CaBePH (P3m1)

The starting structure is a calculated one from the Alexandria database (agm005180866).

How was it computed?
r2SCAN: meta-GGA DFT (VASP), gave the structure
HSE06: hybrid DFT (Quantum ESPRESSO), at the r2SCAN geometry

Computing times, on virtual CPUs of a shared Intel Xeon server
Method | k-points | One run
r2SCAN (VASP) | 9×9×7 | not given
HLE17 (VASP) | 9×9×7 | not given
TASK (GPAW) | 9×9×7 | 50 s on 2 CPUs
r2SCAN0 (VASP) | 5×5×4 | not given
HSE06 (Quantum ESPRESSO) | 5×5×4 | not given
RPA@r2SCAN (VASP) | n/a | not given
HSE06+BSE (VASP) | 12×12×9 | not given
One run is the wall time to compute the 4-atom cell from scratch, at fixed geometry with those k-points, plus any analysis of its bands, orbitals and charges, which differs between methods. The time of a method with +BSE in its name includes its semilocal bands and screening, but not the run whose gap it borrows. The RPA's time for a cell covers about twenty starts of its program, on the primitive cell and several k-meshes, which count as one run.

The HSE06 k-mesh misses a band edge, which was reached by a step of 0.22 eV along the r2SCAN bands. The formation energy's elemental references include orthorhombic P. A mobility here is the drift mobility that phonons alone allow, with no impurities, defects or alloy disorder; a Hall mobility can be 0.6 to 2 times that. It is from the Boltzmann equation at the r2SCAN geometry, with bands fitted to a separate HSE06 run and spin–orbit coupling added. The phonons and couplings are PBEsol's, as the program for them takes no meta-GGA. The phonons are adjusted to match the speeds of sound and zone-centre vibrations of r2SCAN (VASP), and PBEsol's permittivity is lowered by a rule tuned to measured ones. In tests with r2SCAN the mobility was 0.7 to 1.2 times the highest measured one for the purest crystals (Si, Ge, GaAs and InP). Across 33 crystals this ratio was typically 1.3, as it was with PBEsol, and between 0.8 and 5 in four cases out of five. A change of under about 10% can be numerical.

Where are the atoms?
data_CaBePH
_symmetry_space_group_name_H-M 'P3m1'
_symmetry_Int_Tables_number 156
_cell_length_a 3.77
_cell_length_b 3.77
_cell_length_c 4.418
_cell_angle_alpha 90
_cell_angle_beta 90
_cell_angle_gamma 120
loop_
_atom_site_label
_atom_site_fract_x
_atom_site_fract_y
_atom_site_fract_z
H1 0.3333 0.6667 0.1068
Be1 0.3333 0.6667 0.44
P1 0.6667 0.3333 0.5405
Ca1 0 0 0.9993

What does the calculation predict?
Property | r2SCAN | HSE06
Band gap (eV) | 1.46 | 1.85
Formation energy (eV/atom) | −0.887 | n/a
Volume per atom (Å³) | 13.60 | n/a
Electron mobility at 300 K (mean over directions), in cm²/(V s) | 93.2 | n/a

In r2SCAN the gap is indirect; the valence edge is mainly P p and H s; the conduction edge is mainly Ca d and Be p. r2SCAN0 typically makes a semiconductor's gap 0.7 eV too wide. The hybrid r2SCAN0 in the program VASP disagrees on the band gap, giving 2.72 eV. PBEsol in the program Quantum ESPRESSO disagrees on the band gap, giving 0.93 eV. Excitons were added by the Bethe-Salpeter equation (HSE06+BSE, in VASP), on r2SCAN bands moved rigidly to the gap of HSE06. The equation's k-mesh and limited bands can put its refractive index 5% off, or 10% near the absorption edge. HSE06's gap is often 1 to 3 eV too narrow in a wide-gap crystal, and about 1 eV in a thin film, which puts the excitons too low by as much, and an index up to 15% too high. In HSE06+BSE, the mean refractive index at 589 nm is 3.26.

What is known of its stability?
At 0 K, r2SCAN finds no imaginary vibration at the zone centre. The RPA's numerical error is about 5 meV per atom in a crystal with a clear gap and 15 in one without, or at times three times that, so it doesn't resolve smaller differences. In RPA@r2SCAN (VASP), at the r2SCAN geometry, this crystal's formation energy from the elements is −0.871 eV/atom.